Relaxed structures: PdNiSi2

One point defect at a time was put into PdNiSi2: Si vacancy (site 1 of 2); Pd-on-Ni antisite. The perfect cell has 32 atoms. Its lattice was held, and the atoms relaxed.

A neutral Si vacancy (site 1 of 2) in PdNiSi2 (Pmn21), 32-atom cell, relaxed in PBEsol:
31
Lattice="0 5.3663 5.8231 0 -5.3663 5.8231 6.7794 -5.3663 0" pbc="T T T"
Ni 1.716 -1.348 1.131
Pd 5.063 -4.072 1.84
Si 0 -0.421 2.425
Si 1.694 -2.333 3.345
Si 5.175 -2.209 3.261
Ni 0 1.391 4.037
Ni 3.388 -4.002 4.057
Pd 3.344 -6.679 4.714
Pd 3.435 -1.312 4.714
Pd 0 4.069 4.749
Pd 0 -1.254 4.751
Si 1.675 -4.928 5.331
Si 5.104 0.439 5.331
Si 5.079 -4.96 5.365
Si 1.701 0.407 5.365
Si 3.46 -3.068 6.284
Si 0 -3 6.304
Si 0 2.325 6.301
Si 3.319 2.298 6.284
Ni 4.992 -6.818 6.881
Ni 1.787 -1.451 6.881
Ni 5.064 -1.348 6.954
Pd 1.716 -4.072 7.664
Pd 5.145 -4.145 7.682
Pd 1.634 1.222 7.682
Si 3.428 -5.795 8.245
Si 3.352 -0.428 8.245
Si 1.604 -2.209 9.084
Si 5.086 -2.333 9.169
Ni 3.392 -4.002 9.88
Ni 0 1.449 9.964

A neutral Pd-on-Ni antisite in PdNiSi2 (Pmn21), 32-atom cell, relaxed in PBEsol:
32
Lattice="0 5.3663 5.8231 0 -5.3663 5.8231 6.7794 -5.3663 0" pbc="T T T"
Si 3.372 -3.061 0.432
Ni 1.719 -1.373 1.115
Pd 5.061 -4.083 1.806
Si 0 -0.485 2.372
Si 5.058 -2.273 3.309
Si 1.699 -2.314 3.364
Ni 3.402 -3.993 4.031
Pd 0 1.371 4.026
Pd 0 4.097 4.746
Pd 3.382 -6.653 4.75
Pd 0 -1.303 4.755
Pd 3.397 -1.287 4.75
Si 1.697 -4.922 5.321
Si 5.082 0.444 5.321
Si 5.035 -4.964 5.391
Si 1.744 0.402 5.391
Si 0 -3.062 6.265
Si 3.408 -3.061 6.255
Si 0 2.395 6.364
Ni 5.071 -6.746 6.94
Ni 1.709 -1.38 6.94
Ni 5.06 -1.373 6.938
Pd 1.718 -4.083 7.629
Pd 5.082 -4.084 7.678
Pd 1.697 1.282 7.678
Si 0 -0.445 8.236
Si 3.382 -5.8 8.256
Si 3.398 -0.434 8.256
Si 1.721 -2.273 9.132
Si 5.08 -2.314 9.187
Ni 3.378 -3.993 9.854
Ni 0 1.371 9.851
